Monoclinic Y2ScAlO6 from first principles

Y2ScAlO6 was built from Lu2ScAlO6 (C2/m; itself made from LaAlO3 by substitution) by replacing Lu by Y.

Method
The geometry is from HSE06 (our DFT code, 420 eV cutoff) under symmetry constraints. Single-point runs followed with G0W0@HSE06 (VASP). Values from r2SCAN (our DFT code) follow a separate relaxation.

Computing times, on virtual CPUs of a shared Intel Xeon server
Method | k-points | One run
HSE06 (our DFT code) | 5×5×5 | 8.9 min on 2 CPUs
HSE06 (VASP) | 3×3×3 | not given
r2SCAN (our DFT code) | 6×6×6 | 2 min on 2 CPUs
SCAN (VASP) | 6×6×6 | not given
CAM-B3LYP (our DFT code) | 3×3×3 | 2.9 min on 2 CPUs
G0W0@HSE06 (VASP) | 3×3×3 | not given
evGW@r2SCAN (VASP) | 3×3×3 | not given
HSE06+BSE (VASP) | 5×5×5 | not given
One run is the wall time to compute the 10-atom cell from scratch, at fixed geometry with those k-points, plus any analysis of its bands, orbitals and charges, which differs between methods. Semilocal runs correct the energies, forces and stresses of HSE06 (our DFT code), HSE06 (VASP) and CAM-B3LYP (our DFT code) for a coarse k-mesh, and a single run's time leaves them out. The time of a method with +BSE in its name includes its semilocal bands and screening, but not the run whose gap it borrows.

The G0W0@HSE06 gap is rough, as its basis and k-mesh aren't fully converged.

Structure
data_Y2ScAlO6
_symmetry_space_group_name_H-M 'C2/m'
_symmetry_Int_Tables_number 12
_cell_length_a 9.324
_cell_length_b 5.383
_cell_length_c 5.374
_cell_angle_alpha 90
_cell_angle_beta 123.6
_cell_angle_gamma 90
loop_
_atom_site_label
_atom_site_fract_x
_atom_site_fract_y
_atom_site_fract_z
O1 0.0647 0.2419 0.3278
O2 0.7607 0 0.146
Al1 0 0 0.5
Sc1 0 0.5 0
Y1 0.2534 0 0.2785

Properties
Property | HSE06 | G0W0@HSE06 | r2SCAN
Band gap (eV) | 5.89 | 6.53 | 4.84
Formation energy (eV/atom) | −3.539 | n/a | −3.695
Volume per atom (Å³) | 11.23 | n/a | 11.28
Harmonic-mean electron mass (m_e) | 0.872 | n/a | 0.976

In HSE06 the gap is direct; the valence edge is mainly O p; the conduction edge is mainly Y d. evGW@r2SCAN tends to overestimate gaps. The self-consistent evGW@r2SCAN in the program VASP gives a band gap of 6.82 eV. CAM-B3LYP typically makes a semiconductor's gap 2.5 eV too wide. The hybrid CAM-B3LYP in our DFT code disagrees on the band gap, giving 9.13 eV. Excitons were added by the Bethe-Salpeter equation (HSE06+BSE, in VASP), on r2SCAN bands moved rigidly to the gap of HSE06. The equation's k-mesh and limited bands can put its refractive index 5% off, or 10% near the absorption edge. HSE06's gap is often 1 to 3 eV too narrow in a wide-gap crystal, and about 1 eV in a thin film, which puts the excitons too low by as much, and an index up to 15% too high. In HSE06+BSE, the mean refractive index at 589 nm is 2.08.

Stability
At 0 K, PBEsol in our DFT code finds no imaginary vibration at the zone centre, though the machine-learned potential SevenNet-0+D3(BJ) finds it unstable, with imaginary vibration in a supercell of 80 atoms (down to 138i cm⁻¹).